Relaxed structures: PbN3Br

In PbN3Br, one N atom in 24 (site 3 of 3) was replaced by C or O. All runs used one cell of 40 atoms, in which the atoms and the lattice relaxed.

PbN3Br (Pnma), relaxed in PBEsol:
{"group": "Pnma", "cell": {"a": 7.836, "b": 4.198, "c": 11.227}, "sites": [["Br", "4c", 0.1452, 0.75, 0.4022], ["N", "4c", 0.0028, 0.75, 0.8954], ["N", "4c", 0.0714, 0.75, 0.8004], ["N", "4c", 0.1403, 0.75, 0.7087], ["Pb", "4c", 0.2319, 0.75, 0.0704]]}

PbN3Br (Pnma), relaxed in r2SCAN+rVV10:
{"group": "Pnma", "cell": {"a": 7.879, "b": 4.252, "c": 10.992}, "sites": [["Br", "4c", 0.149, 0.25, 0.3961], ["N", "4c", 0.0009, 0.75, 0.1054], ["N", "4c", 0.0683, 0.25, 0.7984], ["N", "4c", 0.1384, 0.25, 0.706], ["Pb", "4c", 0.2311, 0.25, 0.0726]]}

C substituting for N (site 3 of 3) in PbN3Br (Pnma), 1 in 24, spin-polarized, relaxed in r2SCAN:
40
Lattice="0 -8.5216 0 7.9869 -4.2608 0.0053 0.0073 4.2608 11.2172" pbc="T T T"
Pb 6.096 -9.504 0.847
Pb 6.096 -5.409 0.847
Br 2.839 -9.583 1.104
Br 2.839 -5.33 1.104
N 0.069 -7.456 1.207
N 0.041 -3.196 1.167
N 0.583 -3.196 2.227
N 0.6 -7.456 2.266
C 5.141 -7.456 2.295
N 5.11 -3.196 2.357
N 1.132 -3.196 3.246
N 1.127 -7.456 3.301
N 4.463 -7.456 3.302
N 4.56 -3.196 3.374
N 3.813 -7.456 4.32
N 4.015 -3.196 4.434
Br 6.793 -9.558 4.523
Br 6.793 -5.355 4.523
Pb 2.142 -5.337 4.82
Pb 2.142 -1.054 4.82
Pb 5.81 -3.196 6.382
Pb 6.035 -7.456 6.61
Br 1.196 1.065 6.735
N 3.964 -5.287 6.789
Br 1.135 -3.196 6.77
N 3.964 -1.105 6.789
N 3.425 -5.295 7.849
N 3.425 -1.096 7.849
N 6.87 -5.333 7.96
N 6.87 -1.058 7.96
N 2.882 -5.305 8.872
N 2.882 -1.087 8.872
N 7.446 -5.33 8.97
N 7.446 -1.061 8.97
N 0.021 -1.057 10.006
N 0.021 3.188 10.006
Br 5.201 -3.196 10.088
Br 5.165 1.065 10.064
Pb 1.818 -3.196 10.439
Pb 1.939 1.065 10.375

C substituting for N (site 3 of 3) in PbN3Br (Pnma), 1 in 24, spin-polarized, relaxed in PBEsol:
40
Lattice="0 -8.3867 0 7.8748 -4.1933 -0.0098 -0.014 4.1933 11.1463" pbc="T T T"
Pb 5.976 -9.355 0.849
Pb 5.976 -5.322 0.849
Br 2.813 -9.422 1.095
Br 2.813 -5.255 1.095
N 0.067 -7.338 1.2
N 0.029 -3.145 1.173
N 0.582 -3.145 2.229
N 0.606 -7.338 2.258
C 5.04 -7.338 2.253
N 5.035 -3.145 2.311
N 1.144 -3.145 3.25
N 1.142 -7.338 3.297
N 4.426 -7.338 3.311
N 4.495 -3.145 3.343
N 3.845 -7.338 4.375
N 3.96 -3.145 4.41
Br 6.726 -9.418 4.458
Br 6.726 -5.259 4.458
Pb 2.103 -5.247 4.777
Pb 2.103 -1.043 4.777
Pb 5.776 -3.145 6.358
Pb 5.845 -7.338 6.455
N 3.904 -5.208 6.748
Br 1.096 -3.145 6.693
N 3.904 -1.082 6.748
Br 1.144 1.048 6.701
N 3.359 -5.211 7.808
N 3.359 -1.079 7.808
N 6.732 -5.27 7.861
N 6.732 -1.02 7.861
N 2.808 -5.215 8.834
N 2.808 -1.075 8.834
N 7.305 -5.266 8.879
N 7.305 -1.024 8.879
N -0.009 -1.06 9.935
N -0.009 3.157 9.935
Br 5.089 -3.145 10.007
Br 5.029 1.048 10.003
Pb 1.777 -3.145 10.343
Pb 1.909 1.048 10.295

C substituting for N (site 3 of 3) in PbN3Br (Pnma), 1 in 24, spin-polarized, relaxed in r2SCAN+rVV10:
40
Lattice="0 -8.5029 0 7.9125 -4.2514 -0.0021 -0.003 4.2514 10.9669" pbc="T T T"
Pb 6.029 -9.494 0.851
Pb 6.029 -5.387 0.851
Br 2.8 -9.564 1.131
Br 2.8 -5.316 1.131
N 0.019 -3.189 1.143
N 0.037 -7.44 1.183
N 0.582 -7.44 2.233
C 5.079 -7.44 2.227
N 0.566 -3.189 2.197
N 5.057 -3.189 2.254
N 4.422 -7.44 3.248
N 1.123 -3.189 3.213
N 1.128 -7.44 3.259
N 4.501 -3.189 3.27
Br 6.735 -9.547 4.347
N 3.797 -7.44 4.28
Br 6.735 -5.333 4.347
N 3.954 -3.189 4.325
Pb 2.101 -5.313 4.681
Pb 2.101 -1.064 4.681
Pb 5.79 -3.189 6.271
Pb 5.902 -7.44 6.445
N 3.952 -5.284 6.641
N 3.952 -1.093 6.641
Br 1.18 1.063 6.649
Br 1.134 -3.189 6.659
N 3.403 -5.284 7.694
N 6.793 -5.324 7.73
N 3.403 -1.093 7.694
N 6.793 -1.053 7.73
N 2.847 -5.287 8.711
N 7.374 -5.32 8.737
N 2.847 -1.09 8.711
N 7.374 -1.057 8.737
Br 5.11 -7.44 9.768
Br 5.144 -3.189 9.801
N 0.028 -1.057 9.776
N 0.028 3.183 9.776
Pb 1.902 1.063 10.109
Pb 1.813 -3.189 10.165

O substituting for N (site 3 of 3) in PbN3Br (Pnma), 1 in 24, relaxed in r2SCAN:
40
Lattice="0 -8.7108 0 7.9085 -4.3554 -0.039 -0.0582 4.3554 11.1835" pbc="T T T"
Pb 6.219 -9.902 0.72
Pb 6.219 -5.342 0.72
Br 2.804 -9.791 1.142
N 0.011 -7.622 1.148
Br 2.804 -5.453 1.142
N 0.018 -3.267 1.178
N 0.526 -7.622 2.228
N 0.546 -3.267 2.243
O 5.178 -7.622 2.292
N 5.085 -3.267 2.305
N 4.475 -7.622 3.244
N 1.05 -7.622 3.259
N 1.081 -3.267 3.273
N 4.507 -3.267 3.308
N 3.808 -7.622 4.165
N 3.938 -3.267 4.354
Br 6.669 -9.744 4.466
Br 6.669 -5.5 4.466
Pb 1.941 -5.374 4.797
Pb 1.941 -1.159 4.797
Pb 5.644 -3.267 6.336
Pb 5.956 -7.622 6.624
Br 1.147 1.089 6.676
N 3.848 -5.355 6.753
Br 1.05 -3.267 6.833
N 3.848 -1.178 6.753
N 3.331 -5.409 7.822
N 3.331 -1.124 7.822
N 6.742 -5.401 7.888
N 6.742 -1.132 7.888
N 2.803 -5.46 8.855
N 7.298 -5.37 8.905
N 7.298 -1.163 8.905
N 2.803 -1.073 8.855
Br 5.156 -7.622 9.98
N 7.848 -5.348 9.957
N 7.848 -1.185 9.957
Br 5.057 -3.267 10.079
Pb 1.968 -3.267 10.381
Pb 1.8 1.089 10.374

O substituting for N (site 3 of 3) in PbN3Br (Pnma), 1 in 24, relaxed in PBEsol:
40
Lattice="0 -8.5619 0 7.7948 -4.281 -0.0411 -0.0603 4.281 11.1731" pbc="T T T"
Pb 6.091 -9.734 0.708
Pb 6.091 -5.249 0.708
Br 2.791 -9.63 1.118
N 0.032 -7.492 1.143
Br 2.791 -5.353 1.118
N 0.01 -3.211 1.168
N 0.544 -7.492 2.226
N 0.535 -3.211 2.238
O 5.098 -7.492 2.304
N 5.025 -3.211 2.287
N 1.064 -7.492 3.267
N 4.421 -7.492 3.275
N 1.064 -3.211 3.279
N 4.449 -3.211 3.301
N 3.794 -7.492 4.233
N 3.885 -3.211 4.352
Br 6.591 -9.585 4.471
Br 6.591 -5.399 4.471
Pb 1.9 -5.276 4.79
Pb 1.9 -1.145 4.79
Pb 5.616 -3.211 6.339
Pb 5.802 -7.492 6.603
N 3.798 -5.319 6.745
N 3.798 -1.102 6.745
Br 1.078 1.07 6.658
Br 1.043 -3.211 6.792
N 3.275 -5.345 7.816
N 3.275 -1.076 7.816
N 6.647 -5.312 7.862
N 6.647 -1.109 7.862
N 2.741 -5.368 8.854
N 7.194 -5.298 8.892
N 2.741 -1.053 8.854
N 7.194 -1.123 8.892
Br 5.045 -7.492 9.954
N 7.735 -5.299 9.954
N 7.735 -1.122 9.954
Br 4.985 -3.211 10.074
Pb 1.894 -3.211 10.359
Pb 1.784 1.07 10.365

O substituting for N (site 3 of 3) in PbN3Br (Pnma), 1 in 24, relaxed in r2SCAN+rVV10:
40
Lattice="0 -8.6858 0 7.8189 -4.3429 -0.0264 -0.041 4.3429 10.9109" pbc="T T T"
Pb 6.11 -9.867 0.76
Pb 6.11 -5.333 0.76
N 7.808 -11.943 1.112
N 7.797 -7.6 1.129
Br 2.763 -5.444 1.179
Br 2.763 -1.07 1.179
N 0.517 -7.6 2.21
O 5.109 -7.6 2.198
N 0.524 -3.257 2.21
N 5.008 -3.257 2.217
N 1.054 -7.6 3.235
N 4.419 -7.6 3.163
N 1.073 -3.257 3.234
N 4.429 -3.257 3.221
N 3.765 -7.6 4.101
Br 6.589 -9.735 4.285
Br 6.589 -5.465 4.285
N 3.863 -3.257 4.267
Pb 1.966 -5.359 4.641
Pb 1.966 -1.156 4.641
Pb 5.662 -3.257 6.236
Pb 5.85 -7.6 6.441
N 3.858 -5.393 6.595
N 3.858 -1.121 6.595
Br 1.13 1.086 6.597
Br 1.088 -3.257 6.692
N 3.327 -5.421 7.656
N 6.684 -5.409 7.661
N 3.327 -1.093 7.656
N 6.684 -1.105 7.661
N 2.786 -5.447 8.684
N 7.245 -5.387 8.677
N 2.786 -1.067 8.684
N 7.245 -1.127 8.677
Br 5.094 -7.6 9.694
Br 5.032 -3.257 9.773
N -0.023 -1.028 9.753
N -0.023 3.2 9.753
Pb 1.925 -3.257 10.106
Pb 1.798 1.086 10.076
